Crystal record: La2Cd2Ge (Cmcm)

La2Cd2Ge was derived from La2Al2Ge (Cmcm) by replacing Al by Cd.

Method
Structure relaxed by r2SCAN in the program VASP. Relaxed separately: PBEsol (VASP) and the machine-learned potential MACE-MPA-0.

Computing times, on virtual CPUs of a shared Intel Xeon server
Method | k-points | One run
r2SCAN (VASP) | 8×7×8 | 6.6 min on 16 CPUs
PBEsol (VASP) | 8×7×8 | 4.1 min on 16 CPUs
MACE-MPA-0 | n/a | under 1 s on 1 CPU
One run is the wall time to compute the 10-atom cell from scratch, at fixed geometry with those k-points, plus any analysis of its bands, orbitals and charges, which differs between methods.

A machine-learned potential finds that this structure, once disturbed, distorts and gains at least 9 meV per atom. The density of states is a broadened average over interpolated bands, and can be 20% or more from the value at the Fermi level itself.

Structure
The crystal is orthorhombic (Cmcm). Its primitive cell in extended XYZ format, in Å:
10
Lattice="4.3005 0 0 0 0 4.6301 2.1502 -14.2695 0" pbc="T T T"
Cd 2.15 -3.509 3.473
Cd 4.3 -10.76 1.158
Cd 2.15 -0.731 3.473
Cd 4.3 -13.538 1.158
Ge 4.3 -5.188 3.473
Ge 2.15 -9.082 1.158
La 2.15 -11.989 3.473
La 4.3 -2.28 1.158
La 4.3 -8.392 3.473
La 2.15 -5.878 1.158

Stability
At 0 K, MACE-MPA-0 finds it unstable, with imaginary vibration in a supercell of 80 atoms (down to 38i cm⁻¹).

Properties
Property | Method and value
Formation energy (eV/atom) | r2SCAN gives −0.583, PBEsol gives −0.492, MACE-MPA-0 gives −0.504
Volume per atom (Å³) | r2SCAN gives 28.41, PBEsol gives 27.25, MACE-MPA-0 gives 28.52
Bulk modulus (GPa) | MACE-MPA-0 gives 48
Density of states at E_F (states/eV per atom) | r2SCAN gives 0.81, PBEsol gives 0.93

It has no band gap in r2SCAN.